Computed properties of Cd2Pb3SnS6 (P3m1)

This crystal was modelled from Mg2Pb3SnS6 (P3m1; itself made from PbS by substitution) by replacing Mg by Cd.

The geometry is from PBEsol (VASP, 450 eV cutoff) under symmetry constraints. Single-point runs followed with the hybrid HSE06 (VASP). Values from the machine-learned potential PET-OMAD-S follow a separate relaxation.

Computing times, on virtual CPUs of a shared Intel Xeon server
Method | k-points | One run
PBEsol (VASP) | 9×9×2 | not given
TM (VASP) | 9×9×2 | not given
r2SCAN (GPAW) | 9×9×2 | 7.8 min on 8 CPUs
HSE06 (VASP) | 8×8×2 | not given
N12-SX (VASP) | 5×5×1 | not given
PET-OMAD-S | n/a | under 1 s on 1 CPU
One run is the wall time to compute the 12-atom cell from scratch, at fixed geometry with those k-points, plus any analysis of its bands, orbitals and charges, which differs between methods. HSE06 (VASP) takes its exact exchange from every second k-point along each axis.

Spin-orbit coupling is left out of the properties listed below, though the crystal holds Pb. The formation energy's elemental references include the S8 molecule.

Property | Method and value
Band gap (eV) | PBEsol gives 0.31, HSE06 gives 0.76
Formation energy (eV/atom) | PBEsol gives −0.520, PET-OMAD-S gives −0.523
Volume per atom (Å³) | PBEsol gives 23.25, PET-OMAD-S gives 23.22
Bulk modulus (GPa) | PET-OMAD-S gives 61
Harmonic-mean electron mass (m_e) | PBEsol gives 0.249
Harmonic-mean hole mass (m_e) | PBEsol gives 0.24

In PBEsol the gap is nearly direct; the valence edge is mainly S p and Pb s; the conduction edge is mainly Pb p and S s.

At 0 K, PET-OMAD-S finds no imaginary vibration in a supercell of 48 atoms.

The crystal is trigonal, P3m1 (No. 156), with a = 4.037 Å, c = 19.776 Å. Its sites are Cd 1a (0, 0, 0.5109), 1b (1/3, 2/3, 0.6603); S 1c (2/3, 1/3, 0.0808), 1a (0, 0, 0.2594), 1b (1/3, 2/3, 0.4384), 1c (2/3, 1/3, 0.5862), 1a (0, 0, 0.7343), 1b (1/3, 2/3, 0.9017); Sn 1c (2/3, 1/3, 0.8177); Pb 1a (0, 0, 0.9916), 1b (1/3, 2/3, 0.1701), 1c (2/3, 1/3, 0.3485).